Crystal record: Zr3Cu2NiGa3 (P-62m)

This crystal was derived from Zr3Ru2NiGa3 (P-62m) by replacing Ru by Cu.

Our DFT code relaxed the cell in r2SCAN, with our DFT code's soft PAW datasets, plane waves to 500 eV, Gaussian smearing of 0.1 eV. A copy was also relaxed with the hybrid HSE06 (our DFT code) and PBEsol (our DFT code).

Computing times, on virtual CPUs of a shared AMD EPYC server
Method | k-points | One run
r2SCAN (our DFT code) | 5×5×9 | 60 s on 1 CPU
r2SCAN (VASP) | 5×5×9 | not given
PBEsol (our DFT code) | 5×5×9 | 31 s on 1 CPU
r2SCAN (our DFT code, second run) | 5×5×9 | 92 s on 2 CPUs
HISS (our DFT code) | 5×5×9 | 1.8 min on 6 CPUs
HSE06 (our DFT code) | 5×5×9 | 96 s on 6 CPUs
PBEsol+DMFT (w2dynamics) | 10×8×8 | not given
One run is the wall time to compute the 9-atom cell from scratch, at fixed geometry with those k-points, plus any analysis of its bands, orbitals and charges, which differs between methods. DMFT's k-points and times are for primitive cells, which can have fewer atoms, and one run covers its bands and all the iterations of its loop.

The cell's proportions changed by 26% as it relaxed. The properties listed below are for a state with no moment on Ni. The resistivity is only the part that phonons cause in a perfect, ordered crystal, by the Boltzmann equation with harmonic phonons and no thermal expansion. In tests, half of 74 compounds measured 1.1 to 2 times r2SCAN's value, or 1.2 to 2.1 times PBEsol's, in part from their defects. A quarter measured more, carbides often several times as much, and a few about a third less than was computed. The mean over directions is the inverse of the mean conductivity, and is near a polycrystal's value. HSE06 tends to make a metal's bands too wide and its moments too large, so a GGA is often nearer to measurement.

The crystal is hexagonal, P-62m (No. 189), with a = 6.515 Å, c = 3.904 Å. Its sites are Ni 1a (0, 0, 0); Ga 3g (0, 0.2474, 1/2); Zr 3f (0, 0.5919, 0); Cu 2d (1/3, 2/3, 1/2).

Property | Method and value
Formation energy (eV/atom) | r2SCAN gives −0.573, HSE06 gives −0.568, PBEsol gives −0.568
Volume per atom (Å³) | r2SCAN gives 15.95, HSE06 gives 16.05, PBEsol gives 15.63
Resistivity from phonons at 300 K (mean over directions), in μΩ cm | PBEsol gives 56.9
Bulk modulus (GPa) | PBEsol gives 144

It has no band gap in r2SCAN. It has none in HISS or HSE06 either. Dynamical mean-field theory (PBEsol+DMFT in w2dynamics; U = 8.5 eV and J = 0.93 eV on Ni d) describes the paramagnet at 600 K. Such results depend on U and J. The paramagnet is a Fermi liquid. It has a mass enhancement of 1.0 and no large unscreened d moment.

At 0 K, PBEsol finds no imaginary vibration in a supercell of 144 atoms.